Relaxed structures: Ca2GdO3

In Ca2GdO3, one Gd atom in 4 was replaced by Y or Lu. All runs used one cell of 24 atoms, in which the atoms and the lattice relaxed.

Ca2GdO3 (C2/m), spin-polarized, relaxed in r2SCAN:
{"group": "C2/m", "cell": {"a": 5.878, "b": 3.382, "c": 8.443, "beta": 90.1}, "sites": [["Ca", "4i", 0.1664, 0.5, 0.3371], ["Gd", "2a", 0, 0, 0], ["O", "2c", 0, 0, 0.5], ["O", "4i", 0.1677, 0.5, 0.828]]}

Y substituting for Gd in Ca2GdO3 (C2/m), 1 in 4, spin-polarized, relaxed in PBEsol:
{"group": "C2/m", "cell": {"a": 11.657, "b": 6.729, "c": 10.18, "beta": 124.92}, "sites": [["Ca", "4i", 0.1649, 0.5, 0.6629], ["Ca", "4i", 0.1656, 0, 0.6648], ["Ca", "8j", 0.0851, 0.2497, 0.3367], ["Gd", "2b", 0, 0.5, 0], ["Gd", "4e", 0.25, 0.25, 0], ["O", "4h", 0, 0.2489, 0.5], ["O", "4i", 0.0801, 0, 0.832], ["O", "4i", 0.0814, 0.5, 0.8289], ["O", "4i", 0.25, 0.5, 0.4992], ["O", "8j", 0.1664, 0.2458, 0.1681], ["Y", "2a", 0, 0, 0]]}

Y substituting for Gd in Ca2GdO3 (C2/m), 1 in 4, spin-polarized, relaxed in r2SCAN:
{"group": "C2/m", "cell": {"a": 11.734, "b": 6.765, "c": 10.259, "beta": 124.85}, "sites": [["Ca", "4i", 0.1646, 0.5, 0.6626], ["Ca", "4i", 0.1658, 0, 0.6652], ["Ca", "8j", 0.0853, 0.2498, 0.3371], ["Gd", "2b", 0, 0.5, 0], ["Gd", "4e", 0.25, 0.25, 0], ["O", "4h", 0, 0.2484, 0.5], ["O", "4i", 0.0786, 0, 0.8308], ["O", "4i", 0.0798, 0.5, 0.8262], ["O", "4i", 0.2499, 0.5, 0.4987], ["O", "8j", 0.1666, 0.2446, 0.1692], ["Y", "2a", 0, 0, 0]]}

Lu substituting for Gd in Ca2GdO3 (C2/m), 1 in 4, spin-polarized, relaxed in PBEsol:
{"group": "C2/m", "cell": {"a": 11.637, "b": 6.72, "c": 10.149, "beta": 124.98}, "sites": [["Ca", "4i", 0, 0.5, 0.6665], ["Ca", "4i", 0.002, 0, 0.337], ["Ca", "8j", 0.2484, 0.2505, 0.6635], ["Gd", "2b", 0, 0.5, 0], ["Gd", "4e", 0.25, 0.25, 0], ["Lu", "2a", 0, 0, 0], ["O", "4h", 0, 0.253, 0.5], ["O", "4i", 0.242, 0, 0.164], ["O", "4i", 0.2465, 0, 0.8271], ["O", "4i", 0.2477, 0.5, 0.4976], ["O", "8j", 0.0021, 0.2394, 0.1646]]}

Lu substituting for Gd in Ca2GdO3 (C2/m), 1 in 4, spin-polarized, relaxed in r2SCAN:
{"group": "C2/m", "cell": {"a": 11.717, "b": 6.761, "c": 10.224, "beta": 124.95}, "sites": [["Ca", "4i", 0.1648, 0.5, 0.6626], ["Ca", "4i", 0.1671, 0, 0.6678], ["Ca", "8j", 0.0852, 0.2494, 0.3371], ["Gd", "2b", 0, 0.5, 0], ["Gd", "4e", 0.25, 0.25, 0], ["Lu", "2a", 0, 0, 0], ["O", "4h", 0, 0.2463, 0.5], ["O", "4i", 0.0761, 0, 0.8355], ["O", "4i", 0.0786, 0.5, 0.8234], ["O", "4i", 0.2497, 0.5, 0.4968], ["O", "8j", 0.162, 0.2368, 0.1651]]}
